Crystal record: Na4In4As3P (P1)

Na4In4As3P was built from KInP (C2/m) by replacing 75% of the P by As in an ordered pattern, then replacing K by Na.

Structure relaxed by HSE06 in our DFT code. Also run on that structure: r2SCAN+SOC (our DFT code). Relaxed separately: r2SCAN (our DFT code) and the machine-learned potential MACE-MPA-0.

Computing times, on virtual CPUs of a shared AMD EPYC server
Method | k-points | One run
HSE06 (our DFT code) | 5×4×3 | 1.9 min on 4 CPUs
r2SCAN (our DFT code) | 5×4×3 | 2.4 min on 1 CPU
r2SCAN+SOC (our DFT code) | 5×4×3 | 2.2 min on 4 CPUs
MACE-MPA-0 | n/a | under 1 s on 1 CPU
One run is the wall time to compute the 12-atom cell from scratch, at fixed geometry with those k-points, plus any analysis of its bands, orbitals and charges, which differs between methods.

The formation energy's elemental references include orthorhombic P.

The crystal is triclinic (P1). Its primitive cell in POSCAR format:
Na4In4As3P
1.0
-5.1903 2.0997 0.0219
5.1917 6.3022 -0.0205
1.4093 4.1998 -7.3307
As P Na In
3 1 4 4
Direct
0.1034 0.4652 0.2509
0.6095 0.963 0.2504
0.3926 0.0391 0.7443
0.8949 0.5304 0.7571
0.983 0.2377 0.6572
0.484 0.7293 0.6592
0.0141 0.7598 0.3553
0.514 0.2675 0.34
0.4665 0.224 0.9376
0.9572 0.7181 0.9369
0.5385 0.7818 0.0555
0.0424 0.284 0.0555

Property | HSE06 | r2SCAN | r2SCAN+SOC | MACE-MPA-0
Band gap (eV) | 0.77 | 0.60 | 0.59 | n/a
Formation energy (eV/atom) | −0.423 | −0.484 | n/a | −0.340
Volume per atom (Å³) | 26.62 | 26.50 | n/a | 27.47
Harmonic-mean electron mass (m_e) | n/a | n/a | 0.133 | n/a
Harmonic-mean hole mass (m_e) | 0.45 | 0.47 | 0.47 | n/a

In HSE06 the gap is indirect. LDA in the program VASP disagrees on the band gap, giving 0.12 eV. PBEsol in our DFT code disagrees on the band gap, giving 0.24 eV.